BiMnSnO5 (C2/m)

The starting structure is that of PbBiVO5 (C2/m), with V replaced by Mn, and Pb replaced by Sn.

VASP relaxed the atoms and the lattice in PBE+U, with PBE PAW potentials (O, Mn_pv, Sn_d, Bi), a 520 eV cutoff, Gaussian smearing of 0.05 eV, U = 3.9 eV on Mn d and 5×5×4 k-points along the computed cell's own vectors. r2SCAN was run once at that geometry, with no U, from the same starting spins. The spins are collinear and spin–orbit coupling is left out, so no moment has an orbital part. An atom's moment is the part within a sphere round it, so the atoms' moments needn't add up to the cell's. In a test, such moments on V to Ni lay typically 0.2 to 0.4 μB from measured ordered moments. In a test, a search of spin orders like the one below ended with antiparallel spins for three in four known antiferromagnets, and with parallel ones for seven in eight ferromagnets.

Computing times, on virtual CPUs of a shared Intel Xeon server
Method | k-points | Work | Runs | Total CPU time
PBE+U (VASP) | 5×5×4 | 1 cell of 16 atoms, relaxed | 5 | 1.9 h
r2SCAN (VASP) | 5×5×4 | 1 cell of 16 atoms, fixed geometry | 1 | 59 min
A total includes any relaxation, mostly from another method's geometry, and further runs for band edges, spin states, other properties or references, whose cells and meshes can differ.

A machine-learned potential finds that the relaxed structure, once disturbed, distorts and gains about 28 meV per atom or more. The PBE+U formation energy is against the pure elements, each relaxed by the same method but with no U on Mn. It includes the fitted corrections of Wang et al. (2021) that the Materials Project uses: −0.687 eV for each O and −1.668 eV for each Mn. In a test on known compounds, such values lay typically 0.05 eV per atom from measured enthalpies, and over 0.18 in one case of ten. It doesn't show whether the crystal is stable against other compounds.

The crystal is monoclinic, C2/m (No. 12), with a = 13.361 Å, b = 5.497 Å, c = 7.227 Å, β = 112.5°. These and the sites are of the conventional cell, and the computed one has 16 atoms.

Element | Site | Position | Spin moment in PBE+U (μB) | Spin moment in r2SCAN (μB)
O | 4g | 0, 0.2536, 0 | 0.00 | 0.01
O | 4i | 0.7009, 0, 0.2509 | −0.02 | 0.02
O | 8j | 0.3878, 0.2431, 0.3056 | −0.02 | 0.04
O | 4i | 0.1158, 0, 0.3674 | 0.00 | 0.04
Mn | 4i | 0.1599, 0, 0.6275 | 1.97 | 1.72
Sn | 4i | 0.1483, 0, 0.0946 | 0.00 | 0.01
Bi | 4i | 0.5318, 0, 0.2717 | 0.02 | 0.02

Property | Method and value
Net spin moment of the 16-atom cell | PBE+U gives 4.00 μB, r2SCAN gives 3.99 μB
Formation energy | PBE+U gives −1.501 eV/atom
Volume | PBE+U gives 15.33 Å³ per atom

In PBE+U the state given has parallel spins, and a gap at the computed k-points. Its spins started with sizes of 5 μB on Mn. The crystal was first relaxed from a start with parallel spins, and one other pattern of signs was then tried at that geometry. The first state is the one given. The other had antiparallel spins that cancel, and lay within 1 meV per atom of Mn of it, above or below. So small a difference leaves the true order open. The relaxation kept the symmetry of the atoms and their starting spins. Any distortions of under 0.02 Å were then averaged out.